Relaxed structures: Bi3SbTe6

One point defect at a time was put into a sheet of Bi3SbTe6: Sb-on-Bi antisite (site 2 of 3); Sb-on-Bi antisite (site 3 of 3); Sb-on-Te antisite (site 1 of 6). The perfect cell has 20 atoms. Its lattice was held, and the atoms relaxed.

A neutral Sb-on-Bi antisite (site 2 of 3) in a sheet of Bi3SbTe6, 20-atom cell, relaxed in PBE (VASP):
20
Lattice="-8.794 0 0 4.397 -7.6287 0 0 0 20.5191" pbc="T T F"
Te -4.397 -2.558 6.501
Te 0 -2.631 6.535
Te -2.133 -6.312 6.552
Te 2.133 -6.312 6.552
Bi -6.582 -1.278 8.227
Bi -2.212 -1.278 8.227
Bi -4.397 -5.076 8.305
Sb 0 -5.096 8.262
Te -2.187 -3.802 10.308
Te 2.187 -3.802 10.308
Te -4.397 -0.001 10.282
Te 0 -0.018 10.307
Bi -2.203 -6.346 12.323
Bi 2.203 -6.346 12.323
Sb -4.397 -2.56 12.263
Sb 0 -2.549 12.359
Te -4.397 -4.997 14.023
Te 0 -5.009 14.048
Te -6.589 -1.344 13.997
Te -2.205 -1.344 13.997

A neutral Sb-on-Bi antisite (site 3 of 3) in a sheet of Bi3SbTe6, 20-atom cell, relaxed in PBE (VASP):
20
Lattice="-8.794 0 0 4.397 -7.6287 0 0 0 20.5191" pbc="T T F"
Te -2.199 -6.36 6.53
Te 2.199 -6.347 6.511
Te -4.409 -2.553 6.511
Te 0.012 -2.553 6.511
Bi -2.199 -1.274 8.201
Bi -4.394 -5.09 8.276
Bi -0.003 -5.09 8.276
Bi -6.596 -1.269 8.276
Te -2.199 -3.793 10.327
Te -4.378 -0.01 10.327
Te -0.019 -0.01 10.327
Te 2.199 -3.814 10.352
Bi -2.199 -6.356 12.301
Sb 2.199 -6.34 12.325
Sb -4.41 -2.549 12.325
Sb 0.013 -2.549 12.325
Te -4.459 -5.047 14.007
Te 0.061 -5.047 14.007
Te -6.596 -1.34 14.007
Te -2.199 -1.268 13.979

A neutral Sb-on-Te antisite (site 1 of 6) in a sheet of Bi3SbTe6, 20-atom cell, spin-polarized, relaxed in PBE (VASP):
20
Lattice="-8.794 0 0 4.397 -7.6287 0 0 0 20.5191" pbc="T T F"
Sb 2.199 -6.347 6.42
Te -2.199 -6.376 6.504
Te -4.409 -2.537 6.5
Te 0.012 -2.537 6.5
Bi -4.454 -5.126 8.171
Bi 0.057 -5.126 8.171
Bi -2.199 -1.198 8.15
Bi -6.596 -1.267 8.258
Te -4.396 -0.016 10.332
Te -0.001 -0.016 10.332
Te -6.596 -3.795 10.356
Te -2.199 -3.792 10.46
Sb -4.379 -2.569 12.321
Sb -0.018 -2.569 12.321
Bi -2.199 -6.345 12.351
Bi 2.199 -6.336 12.355
Te -6.596 -1.364 14.033
Te -2.199 -1.347 14.024
Te -4.402 -4.997 14.069
Te 0.005 -4.997 14.069
